SrYAgSTe2 (Cmcm)

The starting structure is a calculated one from the Open Quantum Materials Database.

Method
HSE06: hybrid DFT, gave the structure
r2SCAN: meta-GGA DFT, relaxed for itself
PET-MAD-S 1.6: machine-learned potential, relaxed for itself
r2SCAN+D3(BJ): meta-GGA DFT, at the HSE06 geometry

Computing times, on virtual CPUs of a shared Intel Xeon server
Method | k-points | One run
HSE06 | 6×6×2 | 77 s on 6 CPUs
r2SCAN | 6×6×2 | 1.8 min on 1 CPU
r2SCAN+D3(BJ) | 6×6×2 | 93 s on 1 CPU
HISS | 5×5×2 | 91 s on 4 CPUs
PET-MAD-S 1.6 | n/a | under 1 s on 1 CPU
One run is the wall time to compute the 12-atom cell from scratch, at fixed geometry with those k-points, plus any analysis of its bands, orbitals and charges, which differs between methods. Semilocal runs correct the energies, forces and stresses of HISS for a coarse k-mesh, and a single run's time leaves them out.

Spin-orbit coupling is left out of the properties listed below, though the crystal holds Te. The formation energy's elemental references include the S8 molecule.

Structure
Orthorhombic, Cmcm (No. 63), with a = 4.356 Å, b = 14.493 Å, c = 10.609 Å
S 4c (0, 0.0758, 3/4)
Sr 4c (0, 0.2725, 1/4)
Y 4a (0, 0, 0)
Ag 4c (0, 0.5192, 1/4)
Te 8f (0, 0.6463, 0.0548)

Stability
At 0 K, PBEsol in a DFT program finds no imaginary vibration at the zone centre.

Properties
Property | Method and value
Band gap (eV) | HSE06 gives 1.62, r2SCAN gives 1.28, r2SCAN+D3(BJ) gives 1.26
Formation energy (eV/atom) | HSE06 gives −1.536, r2SCAN gives −1.571, PET-MAD-S 1.6 gives −1.591
Volume per atom (Å³) | HSE06 gives 27.91, r2SCAN gives 28.06, PET-MAD-S 1.6 gives 27.97
Bulk modulus (GPa) | PET-MAD-S 1.6 gives 47
Harmonic-mean electron mass (m_e) | r2SCAN gives 0.506, r2SCAN+D3(BJ) gives 0.503
Harmonic-mean hole mass (m_e) | r2SCAN gives 0.41, r2SCAN+D3(BJ) gives 0.35
Shear modulus (GPa) | PET-MAD-S 1.6 gives 27
Debye temperature from elasticity (K) | PET-MAD-S 1.6 gives 237

In HSE06 the gap is indirect. PBEsol in a DFT program disagrees on the band gap, giving 0.70 eV.